Relaxed structures: Rb2TeI6

One point defect at a time was put into Rb2TeI6: Rb vacancy; I-on-Te antisite; I vacancy (5-fold site). The perfect cell has 36 atoms. Its lattice was held, and the atoms relaxed.

Rb2TeI6 (P4/mnc), relaxed in r2SCAN:
{"group": "P4/mnc", "cell": {"a": 8.1, "c": 12.325}, "sites": [["I", "4e", 0, 0, 0.2408], ["I", "8h", 0.196, 0.7026, 0.5], ["Rb", "4d", 0, 0.5, 0.25], ["Te", "2a", 0, 0, 0]]}

A neutral Rb vacancy in Rb2TeI6 (P4/mnc), 36-atom cell, relaxed in r2SCAN:
{"group": "I222", "cell": {"a": 11.455, "b": 11.455, "c": 24.65}, "sites": [["I", "8k", 0.0023, 0.3, 0.8744], ["I", "8k", 0.0041, 0.2992, 0.3747], ["I", "8k", 0.2, 0.0053, 0.372], ["I", "8k", 0.2027, 0.0004, 0.8785], ["I", "8k", 0.2437, 0.2382, 0.5053], ["I", "8k", 0.2498, 0.2472, 0.2452], ["Rb", "2b", 0, 0.5, 0.5], ["Rb", "2c", 0, 0, 0.5], ["Rb", "2d", 0, 0.5, 0], ["Rb", "4i", 0, 0, 0.2459], ["Rb", "4j", 0, 0.5, 0.2502], ["Te", "8k", 0.2499, 0.25, 0.1241]]}

A neutral Rb vacancy in Rb2TeI6 (P4/mnc), 36-atom cell, relaxed in PBEsol:
{"group": "I222", "cell": {"a": 11.136, "b": 11.136, "c": 24.303}, "sites": [["I", "8k", 0.0085, 0.3016, 0.8745], ["I", "8k", 0.009, 0.3022, 0.3745], ["I", "8k", 0.1992, 0.0071, 0.8776], ["I", "8k", 0.1993, 0.0099, 0.3729], ["I", "8k", 0.2436, 0.2408, 0.5043], ["I", "8k", 0.2494, 0.2482, 0.2458], ["Rb", "2b", 0, 0.5, 0.5], ["Rb", "2c", 0, 0, 0.5], ["Rb", "2d", 0, 0.5, 0], ["Rb", "4i", 0, 0, 0.2473], ["Rb", "4j", 0, 0.5, 0.2498], ["Te", "8k", 0.2494, 0.249, 0.124]]}

A neutral I-on-Te antisite in Rb2TeI6 (P4/mnc), 36-atom cell, spin-polarized, relaxed in r2SCAN:
{"group": "I4/m", "cell": {"a": 11.455, "c": 24.65}, "sites": [["I", "2a", 0, 0, 0], ["I", "4e", 0, 0, 0.1353], ["I", "4e", 0, 0, 0.3798], ["I", "8g", 0, 0.5, 0.1294], ["I", "8h", 0.044, 0.2553, 0.5], ["I", "8h", 0.0602, 0.2501, 0], ["I", "16i", 0.0474, 0.2469, 0.251], ["Rb", "16i", 0.2415, 0.7508, 0.1283], ["Te", "2b", 0, 0, 0.5], ["Te", "4d", 0, 0.5, 0.25]]}

A neutral I-on-Te antisite in Rb2TeI6 (P4/mnc), 36-atom cell, spin-polarized, relaxed in PBEsol:
{"group": "I4/m", "cell": {"a": 11.136, "c": 24.303}, "sites": [["I", "2a", 0, 0, 0], ["I", "4e", 0, 0, 0.1352], ["I", "4e", 0, 0, 0.379], ["I", "8g", 0, 0.5, 0.1287], ["I", "8h", 0.0415, 0.2615, 0.5], ["I", "8h", 0.0661, 0.2556, 0], ["I", "16i", 0.0481, 0.2414, 0.2509], ["Rb", "16i", 0.2412, 0.7506, 0.1285], ["Te", "2b", 0, 0, 0.5], ["Te", "4d", 0, 0.5, 0.25]]}

A neutral I vacancy (5-fold site) in Rb2TeI6 (P4/mnc), 36-atom cell, spin-polarized, relaxed in r2SCAN:
{"group": "I4", "cell": {"a": 11.455, "c": 24.65}, "sites": [["I", "2a", 0, 0, 0.1249], ["I", "2a", 0, 0, 0.3806], ["I", "2a", 0, 0, 0.6216], ["I", "4b", 0, 0.5, 0.1305], ["I", "4b", 0, 0.5, 0.3712], ["I", "8c", 0.0483, 0.2528, 0.9941], ["I", "8c", 0.0492, 0.2467, 0.251], ["I", "8c", 0.0512, 0.2531, 0.5012], ["I", "8c", 0.0526, 0.2462, 0.7522], ["Rb", "8c", 0.2301, 0.7575, 0.3754], ["Rb", "8c", 0.24, 0.7569, 0.1239], ["Te", "2a", 0, 0, 0.503], ["Te", "2a", 0, 0, 0.9931], ["Te", "4b", 0, 0.5, 0.2514]]}

A neutral I vacancy (5-fold site) in Rb2TeI6 (P4/mnc), 36-atom cell, spin-polarized, relaxed in PBEsol:
{"group": "I4", "cell": {"a": 11.136, "c": 24.303}, "sites": [["I", "2a", 0, 0, 0.1261], ["I", "2a", 0, 0, 0.3801], ["I", "2a", 0, 0, 0.6227], ["I", "4b", 0, 0.5, 0.1296], ["I", "4b", 0, 0.5, 0.3719], ["I", "8c", 0.0496, 0.2581, 0.9944], ["I", "8c", 0.0502, 0.2412, 0.2506], ["I", "8c", 0.0537, 0.2583, 0.5012], ["I", "8c", 0.0542, 0.2408, 0.7519], ["Rb", "8c", 0.2347, 0.7579, 0.3751], ["Rb", "8c", 0.243, 0.7564, 0.1241], ["Te", "2a", 0, 0, 0.5029], ["Te", "2a", 0, 0, 0.9942], ["Te", "4b", 0, 0.5, 0.2512]]}
